Relaxed structures: PdZnF6

Films of PdZnF6 with (11-20) faces were cut to different thicknesses. Each has the bulk's composition, and bare surfaces. The in-plane lattice was held at the bulk's, and all atoms relaxed.

PdZnF6 (R-3), relaxed in r2SCAN+D3(BJ) (our DFT code):
{"group": "R-3", "cell": {"a": 4.906, "c": 13.648}, "sites": [["F", "18f", 0.0102, 0.354, 0.2485], ["Pd", "3b", 0, 0, 0.5], ["Zn", "3a", 0, 0, 0]]}

PdZnF6 (R-3), relaxed in HSE06 (our DFT code):
{"group": "R-3", "cell": {"a": 5.098, "c": 13.594}, "sites": [["F", "18f", 0.0139, 0.3797, 0.2476], ["Pd", "3b", 0, 0, 0.5], ["Zn", "3a", 0, 0, 0]]}

PdZnF6 (R-3), relaxed in WC (SIESTA):
{"group": "R-3", "cell": {"a": 4.95, "c": 13.606}, "sites": [["F", "18f", 0.0057, 0.3205, 0.5819], ["Pd", "3b", 0, 0, 0.5], ["Zn", "3a", 0, 0, 0]]}

The (11-20) surface of PdZnF6 (R-3), 5.0 Å film, relaxed in r2SCAN (our DFT code):
16
Lattice="7.3082 -0.0568 0 -0.5527 5.3453 0 0 0 17.3778" pbc="T T F"
F 1.274 2.074 6.561
F 5.536 2.555 6.661
F 0.068 4.371 6.791
Zn 2.87 2.637 7.68
Pd -0.206 2.773 7.715
F 3.898 4.249 8.207
F 1.508 5.221 8.47
F 6.688 1.048 8.659
F 3.997 1.54 8.719
F 1.317 2.769 8.907
F 6.236 3.684 9.171
Zn 0.508 0.008 9.698
Pd 3.031 5.216 9.663
F 2.757 3.618 10.587
F 5.15 0.033 10.717
F 2.103 0.57 10.817

The (11-20) surface of PdZnF6 (R-3), 5.0 Å film, relaxed in PBEsol (our DFT code):
16
Lattice="7.3377 0 0 -0.5135 5.3424 0 0 0 17.3778" pbc="T T F"
F 1.285 2.105 6.607
F 5.614 2.596 6.651
F 0.051 4.394 6.848
Zn 2.848 2.698 7.75
Pd -0.202 2.779 7.753
F 3.979 4.266 8.174
F 1.606 5.213 8.397
F 6.724 1.111 8.688
F 4.025 1.56 8.69
F 1.293 2.8 8.98
F 6.258 3.748 9.204
Pd 3.1 5.234 9.625
Zn 0.051 5.315 9.628
F 2.847 3.619 10.529
F 5.136 0.075 10.727
F 2.127 0.566 10.771

The (11-20) surface of PdZnF6 (R-3), 5.0 Å film, relaxed in r2SCAN+D3(BJ) (our DFT code):
16
Lattice="7.2655 -0.0911 0 -0.5747 5.329 0 0 0 17.3778" pbc="T T F"
F 1.261 2.068 6.542
F 5.46 2.521 6.667
F 0.05 4.362 6.788
Zn 2.868 2.609 7.658
Pd -0.22 2.76 7.704
F 3.857 4.24 8.206
F 1.462 5.203 8.493
F 6.638 0.992 8.632
F 3.973 1.536 8.746
F 1.309 2.745 8.885
F 6.179 3.617 9.172
Zn 0.477 0.01 9.72
Pd 2.991 5.188 9.673
F 2.72 3.586 10.59
F 5.151 0.007 10.71
F 2.084 0.551 10.836

The (11-20) surface of PdZnF6 (R-3), 5.0 Å film, relaxed in HSE06 (our DFT code):
16
Lattice="7.4289 0.0615 0 -0.4751 5.3824 0 0 0 17.3778" pbc="T T F"
F 1.318 2.015 6.582
F 5.82 2.714 6.616
F 0.292 4.334 6.685
Zn 2.95 2.634 7.675
Pd -0.089 2.83 7.686
F 3.961 4.219 8.323
F 1.585 5.274 8.497
F 4.069 1.461 8.635
F 6.837 1.322 8.743
F 1.417 2.83 8.881
F 6.47 3.947 9.054
Zn 0.527 0.088 9.703
Pd 3.091 5.275 9.692
F 2.71 3.77 10.693
F 5.086 0.07 10.762
F 2.159 0.707 10.796

The (11-20) surface of PdZnF6 (R-3), 5.0 Å film, relaxed in WC (SIESTA):
16
Lattice="7.2896 -0.0571 0 -0.5517 5.332 0 0 0 17.3778" pbc="T T F"
F 5.633 2.227 6.65
F 1.209 2.109 6.913
F -0.279 4.385 7.239
Pd 6.908 2.587 7.977
Zn 2.677 2.985 8.013
F 4.197 4.457 7.975
F 1.83 4.978 8.041
F 3.981 1.692 8.51
F 6.678 0.888 8.868
F 0.987 2.992 9.337
Pd 3.75 -0.007 9.4
F 5.909 3.455 9.403
Zn 0.14 4.984 9.364
F 3.096 3.584 10.139
F 2.16 0.528 10.464
F 5.026 0.353 10.728

The (11-20) surface of PdZnF6 (R-3), 7.5 Å film, relaxed in r2SCAN (our DFT code):
24
Lattice="7.3082 -0.0568 0 -0.5527 5.3453 0 0 0 19.8797" pbc="T T F"
F 5.883 2.551 6.384
F 1.473 1.927 6.638
F 0.593 4.373 6.846
Pd -0.029 2.792 7.623
Zn 2.868 2.555 7.798
F 3.563 4.301 8.354
F 6.703 1.061 8.468
F 6.109 3.727 8.737
F 4.082 1.514 8.861
F 1.36 2.95 8.98
F 1.899 0.247 9.233
Zn 0 0 9.94
Pd 3.654 -0.028 9.94
F 4.857 5.041 10.646
F 5.396 2.338 10.9
F 2.674 3.775 11.019
F 0.647 1.562 11.142
F 0.053 4.228 11.412
F 3.192 0.988 11.526
Zn 3.887 2.734 12.082
Pd 6.785 2.497 12.256
F 6.162 0.916 13.034
F 5.282 3.361 13.242
F 0.873 2.737 13.496

The (11-20) surface of PdZnF6 (R-3), 7.5 Å film, relaxed in PBEsol (our DFT code):
24
Lattice="7.3377 0 0 -0.5135 5.3424 0 0 0 19.8797" pbc="T T F"
F 6.014 2.596 6.329
F 1.507 1.903 6.663
F 0.68 4.356 6.837
Pd 0.015 2.793 7.62
Zn 2.866 2.571 7.846
F 3.602 4.305 8.361
F 6.745 1.132 8.465
F 6.16 3.809 8.692
F 4.127 1.519 8.838
F 1.357 2.969 9.02
F 1.909 0.284 9.241
Zn 0 0 9.94
Pd 3.669 0 9.94
F 4.915 5.058 10.639
F 5.467 2.373 10.86
F 2.697 3.823 11.042
F 0.664 1.533 11.188
F 0.079 4.211 11.415
F 3.222 1.038 11.519
Zn 3.958 2.771 12.033
Pd 6.809 2.549 12.26
F 6.145 0.986 13.043
F 5.317 3.44 13.216
F 0.81 2.747 13.551

The (11-20) surface of PdZnF6 (R-3), 7.5 Å film, relaxed in r2SCAN+D3(BJ) (our DFT code):
24
Lattice="7.2655 -0.0911 0 -0.5747 5.329 0 0 0 19.8797" pbc="T T F"
F 5.793 2.497 6.4
F 1.44 1.917 6.635
F 0.551 4.361 6.847
Pd -0.062 2.777 7.626
Zn 2.841 2.533 7.794
F 3.519 4.289 8.34
F 6.637 1.009 8.469
F 6.038 3.672 8.747
F 4.052 1.512 8.879
F 1.331 2.937 8.973
F 1.885 0.244 9.221
Zn 0 0 9.94
Pd 3.633 -0.046 9.94
F 4.806 4.994 10.658
F 5.359 2.301 10.907
F 2.639 3.726 11.001
F 0.653 1.566 11.133
F 0.053 4.229 11.411
F 3.171 0.948 11.539
Zn 3.85 2.705 12.086
Pd 6.753 2.461 12.254
F 6.139 0.877 13.032
F 5.25 3.321 13.245
F 0.897 2.741 13.48

The (11-20) surface of PdZnF6 (R-3), 7.5 Å film, relaxed in WC (SIESTA):
24
Lattice="7.2896 -0.0571 0 -0.5517 5.332 0 0 0 19.8797" pbc="T T F"
F 5.798 2.508 6.359
F 1.381 1.918 6.676
F 0.505 4.388 6.855
Pd -0.125 2.799 7.629
Zn 2.747 2.484 7.928
F 3.48 4.291 8.32
F 6.625 1.038 8.46
F 5.967 3.744 8.717
F 4.121 1.541 8.894
F 1.21 3.022 9.033
F 1.92 0.365 9.168
Zn 0 0 9.94
Pd 3.645 -0.029 9.94
F 4.818 4.91 10.711
F 5.528 2.252 10.847
F 2.617 3.733 10.986
F 0.771 1.531 11.163
F 0.113 4.236 11.419
F 3.258 0.984 11.56
Zn 3.991 2.791 11.951
Pd 6.863 2.476 12.25
F 6.233 0.887 13.025
F 5.357 3.357 13.204
F 0.94 2.767 13.52

The (11-20) surface of PdZnF6 (R-3), 10.0 Å film, relaxed in r2SCAN (our DFT code):
32
Lattice="7.3082 -0.0568 0 -0.5527 5.3453 0 0 0 22.3815" pbc="T T F"
F 5.874 2.548 6.379
F 1.483 1.983 6.592
F 0.532 4.376 6.962
Pd -0.038 2.725 7.628
Zn 2.883 2.617 7.777
F 6.715 0.923 8.315
F 3.593 4.334 8.305
F 4.075 1.572 8.854
F 6.082 3.531 8.854
F 1.355 2.851 8.981
F 1.869 0.167 9.248
Zn 6.722 5.185 9.824
Pd 3.662 0.003 9.908
F 4.882 5.251 10.611
F 2.765 3.772 10.941
F 0.224 1.577 10.986
F 3.154 1.067 11.396
F 0.06 4.218 11.44
F 5.251 2.682 11.77
Pd 7.024 2.584 12.474
Zn 3.411 2.748 12.558
F 1.509 2.478 13.133
F 1.47 5.139 13.4
F 6.611 1.016 13.528
F 4.051 4.402 13.528
F 3.971 1.665 14.067
F 6.54 3.599 14.077
Zn 0.495 0.028 14.604
Pd 2.863 5.265 14.753
F 2.293 3.613 15.42
F 1.894 0.661 15.79
F 4.812 0.04 16.003

The (11-20) surface of PdZnF6 (R-3), 10.0 Å film, relaxed in PBEsol (our DFT code):
32
Lattice="7.3377 0 0 -0.5135 5.3424 0 0 0 22.3815" pbc="T T F"
F 6.074 2.597 6.27
F 1.574 1.941 6.611
F 0.7 4.346 6.941
Pd 0.05 2.718 7.598
Zn 2.908 2.666 7.817
F 6.773 0.992 8.277
F 3.658 4.365 8.309
F 4.12 1.594 8.849
F 6.158 3.613 8.758
F 1.375 2.85 9.017
F 1.889 0.186 9.261
Zn 6.797 5.235 9.793
Pd 3.689 0.037 9.913
F 4.958 5.281 10.593
F 0.219 1.567 10.978
F 2.822 3.807 10.951
F 3.193 1.104 11.404
F 0.076 4.207 11.43
F 5.278 2.733 11.789
Pd 7.06 2.634 12.469
Zn 3.439 2.779 12.588
F 1.523 2.485 13.12
F 1.523 5.164 13.364
F 6.629 1.077 13.532
F 4.078 4.4 13.623
F 3.977 1.679 14.104
F 6.578 3.648 14.072
Zn 0.504 0.005 14.565
Pd 2.849 5.296 14.784
F 2.198 3.668 15.44
F 1.838 0.73 15.77
F 4.675 0.074 16.112

The (11-20) surface of PdZnF6 (R-3), 10.0 Å film, relaxed in r2SCAN+D3(BJ) (our DFT code):
32
Lattice="7.2655 -0.0911 0 -0.5747 5.329 0 0 0 22.3815" pbc="T T F"
F 5.752 2.506 6.432
F 1.439 1.987 6.588
F 0.461 4.374 6.967
Pd -0.079 2.717 7.644
Zn 2.866 2.588 7.765
F 6.654 0.876 8.331
F 3.559 4.314 8.301
F 4.045 1.565 8.874
F 6.018 3.474 8.895
F 1.337 2.841 8.967
F 1.853 0.158 9.233
Zn 6.655 5.138 9.842
Pd 3.637 -0.015 9.909
F 4.824 5.214 10.636
F 2.719 3.728 10.928
F 0.236 1.587 10.981
F 3.11 1.032 11.401
F 0.052 4.22 11.454
F 5.212 2.643 11.745
Pd 6.974 2.543 12.472
Zn 3.381 2.719 12.539
F 1.492 2.461 13.149
F 1.434 5.107 13.415
F 6.566 0.963 13.507
F 4.018 4.383 13.486
F 3.957 1.652 14.051
F 6.478 3.543 14.08
Zn 0.479 0.031 14.617
Pd 2.85 5.231 14.738
F 2.309 3.574 15.414
F 1.906 0.632 15.794
F 4.859 0.022 15.95

The (11-20) surface of PdZnF6 (R-3), 10.0 Å film, relaxed in HSE06 (our DFT code):
32
Lattice="7.4289 0.0615 0 -0.4751 5.3824 0 0 0 22.3815" pbc="T T F"
F 6.243 2.69 6.219
F 1.619 1.974 6.577
F 0.748 4.361 6.899
Pd 0.101 2.748 7.548
Zn 2.974 2.689 7.774
F 6.914 1.104 8.251
F 3.706 4.383 8.341
F 6.312 3.712 8.689
F 4.147 1.567 8.809
F 1.427 2.865 8.958
F 1.939 0.17 9.313
Zn 6.922 5.34 9.755
Pd 3.739 0.05 9.907
F 5.048 5.359 10.526
F 0.183 1.578 11.017
F 2.923 3.902 10.966
F 3.294 1.144 11.365
F 0.079 4.202 11.416
F 5.383 2.807 11.856
Pd 7.167 2.733 12.475
Zn 3.509 2.826 12.627
F 1.538 2.552 13.069
F 1.575 5.239 13.424
F 6.758 1.216 13.573
F 4.119 4.454 13.692
F 6.724 3.783 14.041
F 3.991 1.679 14.131
Zn 0.503 0.033 14.608
Pd 2.9 5.356 14.834
F 2.254 3.743 15.483
F 1.858 0.748 15.804
F 4.663 0.093 16.163

The (11-20) surface of PdZnF6 (R-3), 10.0 Å film, relaxed in WC (SIESTA):
32
Lattice="7.2896 -0.0571 0 -0.5517 5.332 0 0 0 22.3815" pbc="T T F"
F 5.812 2.512 6.38
F 1.447 1.972 6.611
F 0.492 4.368 6.98
Pd -0.082 2.705 7.639
Zn 2.843 2.612 7.84
F 6.657 0.886 8.295
F 3.588 4.366 8.274
F 4.103 1.605 8.893
F 6.001 3.496 8.869
F 1.288 2.877 9.014
F 1.88 0.222 9.187
Zn 6.711 5.148 9.82
Pd 3.657 0.015 9.906
F 4.864 5.227 10.663
F 2.732 3.733 10.893
F 0.254 1.591 10.965
F 3.115 1.046 11.417
F 0.085 4.237 11.489
F 5.243 2.685 11.719
Pd 7.001 2.565 12.476
Zn 3.396 2.765 12.561
F 1.489 2.415 13.195
F 1.529 5.093 13.368
F 6.556 0.975 13.489
F 4.106 4.416 13.513
F 4.002 1.694 14.087
F 6.518 3.546 14.108
Zn 0.526 0.025 14.542
Pd 2.9 5.264 14.742
F 2.325 3.602 15.401
F 1.922 0.665 15.771
F 4.847 0.069 16.002

The (11-20) surface of PdZnF6 (R-3), 12.5 Å film, relaxed in r2SCAN (our DFT code):
40
Lattice="7.3082 -0.0568 0 -0.5527 5.3453 0 0 0 24.8834" pbc="T T F"
F 5.822 2.556 6.398
F 1.471 1.998 6.572
F 0.495 4.386 6.926
Pd -0.058 2.738 7.615
Zn 2.89 2.614 7.753
F 6.705 0.94 8.322
F 3.594 4.361 8.254
F 4.045 1.597 8.908
F 1.355 2.86 8.94
F 6.083 3.549 8.854
F 1.876 0.151 9.201
Zn 6.727 5.216 9.837
Pd 3.656 -0.028 9.882
F 4.871 5.229 10.606
F 2.792 3.68 10.824
F 0.305 1.575 10.985
F 3.102 0.926 11.444
F 0.101 4.255 11.419
F 5.24 2.628 11.743
Zn 3.378 2.644 12.442
Pd -0.276 2.673 12.442
F 1.515 2.661 13.14
F 3.653 4.363 13.439
F 6.654 1.033 13.464
F 6.451 3.713 13.898
F 3.963 1.609 14.059
F 1.884 0.059 14.278
Pd 3.652 -0.028 15.001
Zn 0.028 0.073 15.046
F 4.88 5.138 15.682
F 5.4 2.428 15.943
F 0.672 1.74 16.029
F 2.71 3.692 15.976
F 3.161 0.928 16.63
F 0.05 4.348 16.562
Zn 3.866 2.675 17.131
Pd 6.813 2.55 17.269
F 6.261 0.902 17.957
F 5.284 3.291 18.311
F 0.934 2.733 18.485

The (11-20) surface of PdZnF6 (R-3), 12.5 Å film, relaxed in PBEsol (our DFT code):
40
Lattice="7.3377 0 0 -0.5135 5.3424 0 0 0 24.8834" pbc="T T F"
F 6.01 2.606 6.273
F 1.543 1.955 6.582
F 0.65 4.355 6.895
Pd 0.014 2.732 7.575
Zn 2.894 2.664 7.783
F 3.642 4.394 8.238
F 6.745 1.012 8.279
F 6.141 3.634 8.746
F 4.079 1.623 8.891
F 1.358 2.858 8.971
F 1.885 0.172 9.198
Zn 6.792 5.267 9.798
Pd 3.673 0.004 9.869
F 4.936 5.255 10.571
F 2.842 3.709 10.81
F 0.303 1.547 10.995
F 3.132 0.958 11.437
F 0.116 4.231 11.381
F 5.282 2.668 11.761
Pd -0.257 2.671 12.442
Zn 3.412 2.671 12.442
F 1.542 2.675 13.122
F 3.692 4.385 13.447
F 6.708 1.111 13.502
F 6.521 3.795 13.888
F 3.983 1.633 14.073
F 1.888 0.087 14.312
Pd 3.151 5.338 15.014
Zn 0.032 0.075 15.085
F 4.939 5.171 15.686
F 5.466 2.484 15.912
F 2.746 3.719 15.992
F 0.683 1.709 16.137
F 3.182 0.948 16.646
F 0.079 4.33 16.604
Zn 3.93 2.678 17.101
Pd 6.81 2.611 17.309
F 6.174 0.987 17.988
F 5.281 3.387 18.301
F 0.814 2.737 18.61

The (11-20) surface of PdZnF6 (R-3), 12.5 Å film, relaxed in r2SCAN+D3(BJ) (our DFT code):
40
Lattice="7.2655 -0.0911 0 -0.5747 5.329 0 0 0 24.8834" pbc="T T F"
F 5.671 2.515 6.481
F 1.411 2.008 6.578
F 0.397 4.387 6.948
Pd -0.115 2.731 7.646
Zn 2.865 2.582 7.749
F 3.551 4.34 8.267
F 6.634 0.892 8.351
F 4.004 1.588 8.94
F 1.327 2.853 8.931
F 6.009 3.488 8.92
F 1.853 0.141 9.2
Zn 6.654 5.168 9.869
Pd 3.049 5.283 9.899
F 4.806 5.193 10.646
F 2.739 3.638 10.827
F 0.316 1.592 10.98
F 3.055 0.894 11.463
F 0.093 4.266 11.453
F 5.198 2.591 11.721
Zn 3.345 2.619 12.442
Pd -0.287 2.665 12.442
F 1.493 2.647 13.163
F 6.598 0.972 13.43
F 3.635 4.344 13.42
F 6.375 3.646 13.903
F 3.952 1.6 14.056
F 1.884 0.045 14.238
Pd 3.642 -0.045 14.984
Zn 0.037 0.07 15.014
F 4.838 5.097 15.683
F 2.686 3.65 15.944
F 0.682 1.75 15.964
F 5.364 2.385 15.952
F 0.057 4.346 16.532
F 3.14 0.898 16.617
Zn 3.825 2.656 17.135
Pd 6.806 2.507 17.237
F 6.294 0.851 17.935
F 5.28 3.23 18.305
F 1.02 2.723 18.403

The (11-20) surface of PdZnF6 (R-3), 12.5 Å film, relaxed in HSE06 (our DFT code):
40
Lattice="7.4289 0.0615 0 -0.4751 5.3824 0 0 0 24.8834" pbc="T T F"
F 6.204 2.687 6.191
F 1.598 1.964 6.537
F 0.731 4.351 6.827
Pd 0.078 2.752 7.505
Zn 2.96 2.697 7.715
F 6.885 1.122 8.238
F 3.695 4.422 8.239
F 6.303 3.737 8.642
F 4.109 1.606 8.828
F 1.415 2.869 8.9
F 1.934 0.158 9.219
Zn 6.915 5.368 9.749
Pd 3.245 5.406 9.835
F 5.019 5.334 10.483
F 2.933 3.81 10.801
F 0.259 1.533 11.025
F 0.105 4.198 11.332
F 3.23 1.01 11.372
F 5.387 2.736 11.829
Pd -0.238 2.691 12.442
Zn 3.477 2.722 12.442
F 1.567 2.708 13.054
F 3.724 4.434 13.511
F 6.848 1.246 13.551
F 6.695 3.911 13.859
F 4.021 1.634 14.083
F 1.935 0.11 14.4
Pd 3.709 0.038 15.048
Zn 0.039 0.076 15.135
F 5.02 5.286 15.664
F 5.538 2.574 15.984
F 2.845 3.838 16.056
F 0.651 1.707 16.242
F 3.259 1.022 16.644
F 0.068 4.321 16.645
Zn 3.994 2.747 17.168
Pd 6.876 2.692 17.378
F 6.223 1.093 18.056
F 5.356 3.479 18.346
F 0.75 2.757 18.693

The (11-20) surface of PdZnF6 (R-3), 12.5 Å film, relaxed in WC (SIESTA):
40
Lattice="7.2896 -0.0571 0 -0.5517 5.332 0 0 0 24.8834" pbc="T T F"
F 5.729 2.532 6.41
F 1.41 2.005 6.602
F 0.417 4.399 6.953
Pd -0.129 2.736 7.633
Zn 2.829 2.606 7.835
F 3.565 4.397 8.228
F 6.626 0.92 8.313
F 5.974 3.53 8.876
F 4.056 1.634 8.971
F 1.26 2.904 8.98
F 1.876 0.216 9.15
Zn 6.704 5.192 9.835
Pd 3.64 -0.02 9.892
F 4.843 5.198 10.665
F 2.763 3.629 10.771
F 0.352 1.581 10.987
F 0.133 4.269 11.449
F 3.061 0.883 11.487
F 5.237 2.61 11.691
Zn 3.369 2.637 12.442
Pd -0.276 2.666 12.442
F 1.501 2.665 13.192
F 6.605 1.006 13.435
F 3.677 4.391 13.397
F 6.385 3.694 13.896
F 3.975 1.645 14.113
F 1.895 0.076 14.219
Zn 0.033 0.083 15.048
Pd 3.098 5.295 14.992
F 4.861 5.059 15.734
F 5.478 2.371 15.904
F 2.682 3.64 15.912
F 0.763 1.745 16.007
F 0.112 4.355 16.571
F 3.173 0.878 16.655
Zn 3.909 2.669 17.049
Pd 6.867 2.539 17.25
F 6.321 0.876 17.93
F 5.327 3.27 18.281
F 1.009 2.742 18.474
